Relaxed structures: FeCo2Ge

In FeCo2Ge, one Fe atom in 8 was replaced by Ga or As. All runs used one cell of 32 atoms, in which the atoms and the lattice relaxed.

Ga substituting for Fe in FeCo2Ge (Fm-3m), 1 in 8, spin-polarized, relaxed in r2SCAN:
{"group": "Fm-3m", "cell": {"a": 11.406}, "sites": [["Co", "32f", 0.1249, 0.1249, 0.3751], ["Co", "32f", 0.1261, 0.1261, 0.1261], ["Fe", "4b", 0, 0, 0.5], ["Fe", "24d", 0, 0.25, 0.25], ["Ga", "4a", 0, 0, 0], ["Ge", "8c", 0.25, 0.25, 0.25], ["Ge", "24e", 0, 0, 0.2505]]}

Ga substituting for Fe in FeCo2Ge (Fm-3m), 1 in 8, spin-polarized, relaxed in PBEsol:
{"group": "Fm-3m", "cell": {"a": 11.322}, "sites": [["Co", "32f", 0.1251, 0.1251, 0.3749], ["Co", "32f", 0.1256, 0.1256, 0.1256], ["Fe", "4b", 0, 0, 0.5], ["Fe", "24d", 0, 0.25, 0.25], ["Ga", "4a", 0, 0, 0], ["Ge", "8c", 0.25, 0.25, 0.25], ["Ge", "24e", 0, 0, 0.2519]]}

Ga substituting for Fe in FeCo2Ge (Fm-3m), 1 in 8, spin-polarized, relaxed in r2SCAN+rVV10:
{"group": "Fm-3m", "cell": {"a": 11.372}, "sites": [["Co", "32f", 0.1249, 0.1249, 0.3751], ["Co", "32f", 0.1261, 0.1261, 0.1261], ["Fe", "4b", 0, 0, 0.5], ["Fe", "24d", 0, 0.25, 0.25], ["Ga", "4a", 0, 0, 0], ["Ge", "8c", 0.25, 0.25, 0.25], ["Ge", "24e", 0, 0, 0.2505]]}

As substituting for Fe in FeCo2Ge (Fm-3m), 1 in 8, spin-polarized, relaxed in r2SCAN:
{"group": "Fm-3m", "cell": {"a": 11.45}, "sites": [["As", "4a", 0, 0, 0], ["Co", "32f", 0.1246, 0.1246, 0.1246], ["Co", "32f", 0.1256, 0.1256, 0.3744], ["Fe", "4b", 0, 0, 0.5], ["Fe", "24d", 0, 0.25, 0.25], ["Ge", "8c", 0.25, 0.25, 0.25], ["Ge", "24e", 0, 0, 0.2558]]}

As substituting for Fe in FeCo2Ge (Fm-3m), 1 in 8, spin-polarized, relaxed in PBEsol:
{"group": "Fm-3m", "cell": {"a": 11.343}, "sites": [["As", "4a", 0, 0, 0], ["Co", "32f", 0.1237, 0.1237, 0.1237], ["Co", "32f", 0.1264, 0.1264, 0.3736], ["Fe", "4b", 0, 0, 0.5], ["Fe", "24d", 0, 0.25, 0.25], ["Ge", "8c", 0.25, 0.25, 0.25], ["Ge", "24e", 0, 0, 0.2574]]}

As substituting for Fe in FeCo2Ge (Fm-3m), 1 in 8, spin-polarized, relaxed in r2SCAN+rVV10:
{"group": "Fm-3m", "cell": {"a": 11.415}, "sites": [["As", "4a", 0, 0, 0], ["Co", "32f", 0.1246, 0.1246, 0.1246], ["Co", "32f", 0.1256, 0.1256, 0.3744], ["Fe", "4b", 0, 0, 0.5], ["Fe", "24d", 0, 0.25, 0.25], ["Ge", "8c", 0.25, 0.25, 0.25], ["Ge", "24e", 0, 0, 0.2558]]}
